Cr4AlPbC2 (P-6m2)

Cr4AlPbC2 was derived from Cr4AlGeC2 (P-6m2; itself made from Cr2AlC by substitution) by replacing Ge by Pb.

How was it computed?
The geometry is from PBEsol (VASP, 520 eV cutoff) under symmetry constraints. Single-point runs followed with LAK (VASP). Values from the machine-learned potential PET-OMat-S follow a separate relaxation.

Computing times, on virtual CPUs of a shared server
Method | k-points | One run
PBEsol (VASP) | 14×14×3 | 3.2 min on 4 CPUs
LAK (VASP) | 14×14×3 | 6.3 min on 4 CPUs
PET-OMat-S | n/a | under 1 s on 1 CPU
One run is the wall time to compute the 8-atom cell from scratch, at fixed geometry with those k-points, plus any analysis of its bands, orbitals and charges, which differs between methods.

The density of states is a broadened average over interpolated bands, and can be 20% or more from the value at the Fermi level itself. The formation energy's elemental references include diamond-cubic C. The spins were started parallel, and another order may lie lower.

Where are the atoms?
data_Cr4AlPbC2
_symmetry_space_group_name_H-M 'P-6m2'
_symmetry_Int_Tables_number 187
_cell_length_a 2.965
_cell_length_b 2.965
_cell_length_c 12.663
_cell_angle_alpha 90
_cell_angle_beta 90
_cell_angle_gamma 120
loop_
_atom_site_label
_atom_site_fract_x
_atom_site_fract_y
_atom_site_fract_z
C1 0 0 0.2408
Al1 0.6667 0.3333 0
Cr1 0.3333 0.6667 0.1618
Cr2 0.6667 0.3333 0.3165
Pb1 0.3333 0.6667 0.5

What is known of its stability?
At 0 K, PET-OMat-S finds no imaginary vibration in a supercell of 32 atoms. In PBEsol it is unstable against its elements.

What does the calculation predict?
Formation energy (eV/atom): PBEsol gives 0.037, PET-OMat-S gives 0.048
Spin moment per atom (μB): PBEsol gives 0.26, LAK gives 0.74
Volume per atom (Å³): PBEsol gives 12.05, PET-OMat-S gives 12.59
Bulk modulus (GPa): PET-OMat-S gives 123
Density of states at E_F (states/eV per atom): PBEsol gives 0.95, LAK gives 0.30

It has no band gap in PBEsol, and the states at the Fermi level are mainly Cr d.